Relaxed structures: SnGeO4

In SnGeO4, a fraction x of the Ge atoms was replaced by Si. Every composition used one cell of 12 atoms with 2 of these sites, and the atoms and the lattice relaxed.

SnGeO4 (Pmmm), relaxed in WC (SIESTA):
{"group": "Pmmm", "cell": {"a": 3.107, "b": 6.564, "c": 6.612}, "sites": [["Ge", "1a", 0, 0, 0], ["Ge", "1d", 0.5, 0, 0.5], ["O", "2m", 0, 0.2929, 0], ["O", "2n", 0, 0.1817, 0.5], ["O", "2s", 0.5, 0, 0.1913], ["O", "2t", 0.5, 0.5, 0.3047], ["Sn", "1f", 0.5, 0.5, 0], ["Sn", "1g", 0, 0.5, 0.5]]}

Sn2SiGeO8 (Pmmm), unstable to distortion according to a learned potential, relaxed in WC (SIESTA):
{"group": "Pmmm", "cell": {"a": 3.051, "b": 6.453, "c": 6.58}, "sites": [["Ge", "1d", 0.5, 0, 0.5], ["O", "2m", 0, 0.2817, 0], ["O", "2n", 0, 0.1822, 0.5], ["O", "2s", 0.5, 0, 0.1813], ["O", "2t", 0.5, 0.5, 0.3029], ["Si", "1a", 0, 0, 0], ["Sn", "1f", 0.5, 0.5, 0], ["Sn", "1g", 0, 0.5, 0.5]]}
